Relaxed structures: SrZrPd4Ga4

In SrZrPd4Ga4, one Pd atom in 12 (site 2 of 3) was replaced by Ag or Pt. All runs used one cell of 30 atoms, in which the atoms and the lattice relaxed.

SrZrPd4Ga4 (Cmm2), relaxed in PBE (VASP):
{"group": "Cmm2", "cell": {"a": 5.892, "b": 5.897, "c": 10.866}, "sites": [["Ga", "2a", 0, 0, 0.8714], ["Ga", "2b", 0, 0.5, 0.1379], ["Ga", "4c", 0.25, 0.25, 0.4867], ["Pd", "2a", 0, 0, 0.6277], ["Pd", "2b", 0, 0.5, 0.3564], ["Pd", "4c", 0.25, 0.25, 0.0083], ["Sr", "2b", 0, 0.5, 0.7444], ["Zr", "2a", 0, 0, 0.2722]]}

Ag substituting for Pd (site 2 of 3) in SrZrPd4Ga4 (Cmm2), 1 in 12, relaxed in PBE (VASP):
{"group": "Cmm2", "cell": {"a": 5.901, "b": 17.687, "c": 10.93}, "sites": [["Ag", "2a", 0, 0, 0.635], ["Ga", "2a", 0, 0, 0.8834], ["Ga", "2b", 0, 0.5, 0.1369], ["Ga", "4c", 0.25, 0.25, 0.489], ["Ga", "4e", 0, 0.1678, 0.1387], ["Ga", "4e", 0, 0.3332, 0.8707], ["Ga", "8f", 0.2473, 0.416, 0.4822], ["Pd", "2b", 0, 0.5, 0.3535], ["Pd", "4c", 0.25, 0.25, 0.0074], ["Pd", "4e", 0, 0.1679, 0.3562], ["Pd", "4e", 0, 0.3349, 0.6272], ["Pd", "8f", 0.248, 0.4151, 0.0104], ["Sr", "2b", 0, 0.5, 0.7493], ["Sr", "4e", 0, 0.168, 0.7454], ["Zr", "2a", 0, 0, 0.2657], ["Zr", "4e", 0, 0.3307, 0.2681]]}

Pt substituting for Pd (site 2 of 3) in SrZrPd4Ga4 (Cmm2), 1 in 12, relaxed in PBE (VASP):
{"group": "Cmm2", "cell": {"a": 5.919, "b": 17.739, "c": 10.788}, "sites": [["Ga", "2a", 0, 0, 0.8682], ["Ga", "2b", 0, 0.5, 0.1377], ["Ga", "4c", 0.25, 0.25, 0.4853], ["Ga", "4e", 0, 0.1659, 0.1376], ["Ga", "4e", 0, 0.3333, 0.8724], ["Ga", "8f", 0.2487, 0.4163, 0.4873], ["Pd", "2b", 0, 0.5, 0.3579], ["Pd", "4c", 0.25, 0.25, 0.0095], ["Pd", "4e", 0, 0.1661, 0.3575], ["Pd", "4e", 0, 0.3322, 0.6281], ["Pd", "8f", 0.2494, 0.0828, 0.0076], ["Pt", "2a", 0, 0, 0.6267], ["Sr", "2b", 0, 0.5, 0.744], ["Sr", "4e", 0, 0.1663, 0.745], ["Zr", "2a", 0, 0, 0.2727], ["Zr", "4e", 0, 0.3342, 0.2712]]}
